Relaxed structures: W2S3Te

Sheets with different numbers of (001) layers were taken from layered W2S3Te, stacked as in the bulk. Indices refer to the conventional cell of the ordered crystal (Pmn21). On the hexagonal axes of the simpler crystal in which S and Te aren't told apart, (001) is of the type {0001}. Each sheet stands free in vacuum, and its atoms and in-plane lattice relaxed.

A sheet of W2S3Te (Pmn21), 4 layers, relaxed in PBE+D3(BJ) (VASP):
24
Lattice="5.5722 0 0 0 3.2404 0 0 0 35.6136" pbc="T T F"
Te 0.431 1.62 6.416
S 3.22 0 6.829
W 5.043 0 8.384
W 2.323 1.62 8.374
S 0.442 1.62 9.881
S 3.201 0 9.953
Te 5.14 0 12.843
S 2.35 1.62 13.238
W 3.246 0 14.787
W 0.529 1.62 14.8
S 5.126 0 16.295
S 2.372 1.62 16.365
Te 0.433 1.62 19.254
S 3.222 0 19.649
W 5.044 0 21.211
W 2.326 1.62 21.198
S 0.446 1.62 22.705
S 3.201 0 22.775
Te 5.14 0 25.653
S 2.353 1.62 26.054
W 3.251 0 27.601
W 0.527 1.62 27.61
S 5.134 0 29.113
S 2.365 1.62 29.173
